Relaxed structures: Au2PbP2

One point defect at a time was put into Au2PbP2: P vacancy; Pb vacancy. The perfect cell has 30 atoms. Its lattice was held, and the atoms relaxed.

A neutral P vacancy in Au2PbP2 (Cmcm), 30-atom cell, relaxed in PBE (VASP):
29
Lattice="4.9631 5.7687 0 -4.9631 5.7687 0 0 0 11.3342" pbc="T T T"
P -0.045 2.478 0.476
P -1.61 8.246 0.476
Au 1.654 5.635 0.836
Pb -3.309 4.001 1.577
Au 0.016 2.655 2.834
Au -1.67 8.424 2.834
Pb -0.602 5.523 2.935
Pb 3.91 5.523 2.935
Au 1.654 7.329 2.938
P 0.028 2.365 5.181
P -1.682 8.133 5.181
P 1.654 8.095 5.203
Au 1.654 5.802 5.718
Au -4.907 5.827 5.767
Au -1.711 5.827 5.767
P -1.658 3.477 6.135
P 0.004 9.246 6.135
P 1.654 3.5 6.198
Au -1.602 3.311 8.476
Pb 0.015 6.152 8.511
Pb 3.294 6.152 8.511
Au -0.052 9.079 8.476
Au 1.654 3.364 8.568
Pb -3.309 6.211 8.557
P -1.582 3.656 10.804
P -0.073 9.425 10.804
P 1.654 3.572 10.938
Au -1.338 5.981 11.208
Au 4.646 5.981 11.208

A neutral Pb vacancy in Au2PbP2 (Cmcm), 30-atom cell, relaxed in PBE (VASP):
{"group": "Amm2", "cell": {"a": 11.334, "b": 9.926, "c": 11.537}, "sites": [["Au", "2a", 0, 0, 0.5582], ["Au", "2b", 0.5, 0, 0.1105], ["Au", "4c", 0.2464, 0, 0.3337], ["Au", "4d", 0, 0.1679, 0.0539], ["Au", "4e", 0.5, 0.1716, 0.6118], ["Au", "8f", 0.2512, 0.1694, 0.8335], ["P", "4c", 0.2048, 0, 0.5357], ["P", "4c", 0.2934, 0, 0.1325], ["P", "8f", 0.2062, 0.1655, 0.0335], ["P", "8f", 0.2923, 0.1674, 0.6317], ["Pb", "2b", 0.5, 0, 0.8571], ["Pb", "4d", 0, 0.1721, 0.3093], ["Pb", "4e", 0.5, 0.1633, 0.3578]]}
